Relaxed structures: ZrTe

In ZrTe, one Te atom in 18 was replaced by Cl, Br or I. All runs used one cell of 36 atoms, in which the atoms and the lattice relaxed.

Cl substituting for Te in ZrTe (P63/mmc), 1 in 18, relaxed in PBE (VASP):
{"group": "R3m", "cell": {"a": 11.187, "c": 23.782}, "sites": [["Cl", "3a", 0, 0, 0.9728], ["Te", "3a", 0, 0, 0.3052], ["Te", "3a", 0, 0, 0.639], ["Te", "9b", 0.2214, 0.4428, 0.1377], ["Te", "9b", 0.2214, 0.4429, 0.8074], ["Te", "9b", 0.2222, 0.1111, 0.8048], ["Te", "18c", 0.0002, 0.3304, 0.9722], ["Zr", "9b", 0.1073, 0.2147, 0.0557], ["Zr", "9b", 0.1077, 0.2154, 0.8891], ["Zr", "9b", 0.1088, 0.5544, 0.8894], ["Zr", "9b", 0.1088, 0.5544, 0.3888], ["Zr", "9b", 0.1103, 0.5552, 0.2218], ["Zr", "9b", 0.1105, 0.5552, 0.0551]]}

Br substituting for Te in ZrTe (P63/mmc), 1 in 18, relaxed in PBE (VASP):
{"group": "R3m", "cell": {"a": 11.207, "c": 23.799}, "sites": [["Br", "3a", 0, 0, 0.9725], ["Te", "3a", 0, 0, 0.3054], ["Te", "3a", 0, 0, 0.6388], ["Te", "9b", 0.2218, 0.4437, 0.8066], ["Te", "9b", 0.2219, 0.4438, 0.1384], ["Te", "9b", 0.2221, 0.1111, 0.805], ["Te", "18c", 0.0005, 0.3318, 0.9722], ["Zr", "9b", 0.1096, 0.2192, 0.8885], ["Zr", "9b", 0.1096, 0.5548, 0.3888], ["Zr", "9b", 0.1098, 0.2196, 0.0561], ["Zr", "9b", 0.1098, 0.5549, 0.222], ["Zr", "9b", 0.1102, 0.5551, 0.8892], ["Zr", "9b", 0.111, 0.5555, 0.0554]]}

I substituting for Te in ZrTe (P63/mmc), 1 in 18, relaxed in PBE (VASP):
{"group": "R3m", "cell": {"a": 11.245, "c": 23.812}, "sites": [["I", "3a", 0, 0, 0.9726], ["Te", "3a", 0, 0, 0.3055], ["Te", "3a", 0, 0, 0.6386], ["Te", "9b", 0.2214, 0.1107, 0.4728], ["Te", "9b", 0.2219, 0.1109, 0.1386], ["Te", "9b", 0.2222, 0.1111, 0.8053], ["Te", "18c", 0.0008, 0.3339, 0.9722], ["Zr", "9b", 0.1068, 0.5534, 0.7232], ["Zr", "9b", 0.1086, 0.5543, 0.5545], ["Zr", "9b", 0.1093, 0.5547, 0.2224], ["Zr", "9b", 0.1106, 0.2213, 0.2221], ["Zr", "9b", 0.1107, 0.2215, 0.3891], ["Zr", "9b", 0.1111, 0.5555, 0.3887]]}
